Relaxed structures: Ba2In2O5

In Ba2In2O5, every In atom was replaced by Ga, Tl or Bi. Each began in the structure of Ba2In2O5, and the atoms and the lattice relaxed within its symmetry.

Ba2Ga2O5 (Imma), unstable to distortion according to a learned potential, relaxed in HSE06:
{"group": "Imma", "cell": {"a": 5.766, "b": 15.327, "c": 5.866}, "sites": [["Ba", "8h", 0, 0.117, 0.0012], ["Ga", "4b", 0, 0, 0.5], ["Ga", "4e", 0, 0.25, 0.5585], ["O", "4d", 0.25, 0.25, 0.75], ["O", "8g", 0.25, 0.0076, 0.75], ["O", "8h", 0, 0.1395, 0.4405]]}

Ba2Tl2O5 (Ima2), relaxed in HSE06:
{"group": "Ima2", "cell": {"a": 17.02, "b": 6.287, "c": 6.079}, "sites": [["Ba", "8c", 0.1095, 0.5182, 0.4962], ["O", "4b", 0.25, 0.1207, 0.1168], ["O", "8c", 0.0115, 0.2439, 0.2481], ["O", "8c", 0.1382, 0.5673, 0.0405], ["Tl", "4a", 0, 0, 0.5034], ["Tl", "4b", 0.25, 0.0564, 0.4755]]}

Ba2Bi2O5 (Ima2), unstable to distortion according to a learned potential, relaxed in PBEsol:
{"group": "Ima2", "cell": {"a": 16.147, "b": 6.478, "c": 6.567}, "sites": [["Ba", "8c", 0.1125, 0.0054, 0.0186], ["Bi", "4a", 0, 0, 0.4919], ["Bi", "4b", 0.25, 0.5142, 0.0671], ["O", "4b", 0.25, 0.6905, 0.4462], ["O", "8c", 0.0237, 0.7365, 0.2381], ["O", "8c", 0.1446, 0.1009, 0.408]]}

Ba2Bi2O5 (Ima2), unstable to distortion according to a learned potential, relaxed in r2SCAN:
{"group": "Ima2", "cell": {"a": 16.055, "b": 6.626, "c": 6.673}, "sites": [["Ba", "8c", 0.115, 0.5012, 0.4767], ["Bi", "4a", 0, 0, 0.5024], ["Bi", "4b", 0.25, 0.0067, 0.4304], ["O", "4b", 0.25, 0.205, 0.0447], ["O", "8c", 0.0284, 0.2173, 0.2769], ["O", "8c", 0.1466, 0.6073, 0.0903]]}

Ba2Bi2O5 (Ima2), unstable to distortion according to a learned potential, relaxed in HSE06:
{"group": "Ima2", "cell": {"a": 16.028, "b": 6.638, "c": 6.697}, "sites": [["Ba", "8c", 0.1163, 0.0016, 0.9741], ["Bi", "4a", 0, 0, 0.5024], ["Bi", "4b", 0.25, 0.0041, 0.4312], ["O", "4b", 0.25, 0.2077, 0.0389], ["O", "8c", 0.0311, 0.213, 0.283], ["O", "8c", 0.1472, 0.6088, 0.0893]]}

Ba2Bi2O5 (Ima2), held on the lattice of Ba2In2O5, relaxed in PBEsol:
{"group": "Ima2", "cell": {"a": 16.53, "b": 6.135, "c": 5.955}, "sites": [["Ba", "8c", 0.1093, 0.5157, 0.4916], ["Bi", "4a", 0, 0, 0.5003], ["Bi", "4b", 0.25, 0.0529, 0.4777], ["O", "4b", 0.25, 0.0938, 0.1058], ["O", "8c", 0.0258, 0.2431, 0.2431], ["O", "8c", 0.1344, 0.5882, 0.0561]]}
